Relaxed structures: GaAl3O6

Biaxial strain was applied to GaAl3O6 in the (0001) plane. Positive strain is tensile. The atoms and the rest of the lattice relaxed, so that the only stress is the imposed one.

GaAl3O6 (R3), -1.5% biaxial strain in the (0001) plane, relaxed in LDA:
{"group": "R3", "cell": {"a": 4.713, "c": 13.108}, "sites": [["Al", "3a", 0, 0, 0.3483], ["Al", "3a", 0, 0, 0.6488], ["Al", "3a", 0, 0, 0.8524], ["Ga", "3a", 0, 0, 0.143], ["O", "9b", 0.0238, 0.3532, 0.9193], ["O", "9b", 0.0404, 0.6819, 0.4165]]}

GaAl3O6 (R3), -0.75% biaxial strain in the (0001) plane, relaxed in LDA:
{"group": "R3", "cell": {"a": 4.749, "c": 13.05}, "sites": [["Al", "3a", 0, 0, 0.1472], ["Al", "3a", 0, 0, 0.3516], ["Al", "3a", 0, 0, 0.6513], ["Ga", "3a", 0, 0, 0.8575], ["O", "9b", 0.0041, 0.3131, 0.7474], ["O", "9b", 0.0149, 0.7074, 0.2501]]}

GaAl3O6 (R3), +0.75% biaxial strain in the (0001) plane, relaxed in LDA:
{"group": "R3", "cell": {"a": 4.82, "c": 12.936}, "sites": [["Al", "3a", 0, 0, 0.3495], ["Al", "3a", 0, 0, 0.6475], ["Al", "3a", 0, 0, 0.8536], ["Ga", "3a", 0, 0, 0.1414], ["O", "9b", 0.0251, 0.3544, 0.9193], ["O", "9b", 0.0411, 0.6808, 0.4166]]}

GaAl3O6 (R3), +1.5% biaxial strain in the (0001) plane, relaxed in LDA:
{"group": "R3", "cell": {"a": 4.856, "c": 12.881}, "sites": [["Al", "3a", 0, 0, 0.3499], ["Al", "3a", 0, 0, 0.6472], ["Al", "3a", 0, 0, 0.854], ["Ga", "3a", 0, 0, 0.1409], ["O", "9b", 0.0255, 0.3548, 0.9194], ["O", "9b", 0.0413, 0.6805, 0.4167]]}

GaAl3O6 (R3), +1.5% biaxial strain in the (0001) plane, other dimensions held, relaxed in LDA:
{"group": "R3", "cell": {"a": 4.856, "c": 12.992}, "sites": [["Al", "3a", 0, 0, 0.3496], ["Al", "3a", 0, 0, 0.6475], ["Al", "3a", 0, 0, 0.8538], ["Ga", "3a", 0, 0, 0.1413], ["O", "9b", 0.0254, 0.3548, 0.9193], ["O", "9b", 0.0411, 0.6804, 0.4166]]}
